Relaxed structures: MnCr2O4

One point defect at a time was put into MnCr2O4: O vacancy (site 1 of 2); O vacancy (site 2 of 2). The perfect cell has 28 atoms. Its lattice was held, and the atoms relaxed.

A neutral O vacancy (site 1 of 2) in MnCr2O4 (F-43m), 28-atom cell, spin-polarized, relaxed in PBEsol:
27
Lattice="2.9558 2.9558 -4.1802 2.9558 2.9558 4.1802 5.9116 -5.9116 0" pbc="T T T"
O 7.244 -2.956 -3.006
O 5.901 -1.625 -1.156
O 5.894 1.616 -1.17
O 5.93 -4.27 -1.148
Cr 4.433 2.96 -1.059
Cr 7.379 -2.932 -1.035
O 8.87 -1.596 -0.932
O 2.944 1.643 -0.937
Mn 5.945 -0.003 0.022
O 4.284 -2.964 0.934
O 4.277 2.949 0.93
O 7.558 2.919 0.898
O 7.53 -2.936 0.963
Cr 2.946 -1.487 1.032
Cr 2.943 1.47 1.047
Cr 8.884 1.472 1.019
Cr 8.877 -1.473 1.055
O 1.618 -0.012 1.136
O 4.267 -0.011 1.13
O 7.561 0.001 1.167
Mn 5.918 2.946 2.087
Mn 5.911 -2.802 2.198
O 2.965 1.306 3.02
Cr 4.454 -0.05 3.114
Cr 7.383 -0.03 3.142
O 5.91 1.271 3.228
Mn 8.831 -2.953 4.156

A neutral O vacancy (site 2 of 2) in MnCr2O4 (F-43m), 28-atom cell, spin-polarized, relaxed in PBEsol:
27
Lattice="2.9558 2.9558 -4.1802 2.9558 2.9558 4.1802 5.9116 -5.9116 0" pbc="T T T"
O 4.591 0.016 -3.244
O 5.892 -1.611 -1.153
Cr 7.37 -2.955 -1.058
O 5.929 1.601 -1.123
Cr 4.436 2.942 -1.051
O 8.86 -1.646 -0.956
O 2.949 -1.625 -0.922
O 2.94 1.629 -0.949
Mn 6.142 0.004 0.165
O 4.271 -2.961 0.926
O 7.533 -2.973 0.92
O 4.258 2.959 0.923
Cr 8.823 -1.448 1.035
Cr 2.96 1.466 1.036
Cr 2.973 -1.479 1.056
O 1.636 -0.012 1.149
O 4.326 -0.002 1.144
O 10.137 0.002 1.133
Cr 8.837 1.463 1.06
Mn 5.893 -2.932 2.094
Mn 5.902 2.934 2.068
O 8.825 -1.31 2.989
O 2.952 1.32 3.021
Cr 4.432 -0.001 3.133
Cr 7.392 0.018 3.104
O 5.913 -1.313 3.253
Mn 8.856 -2.952 4.174
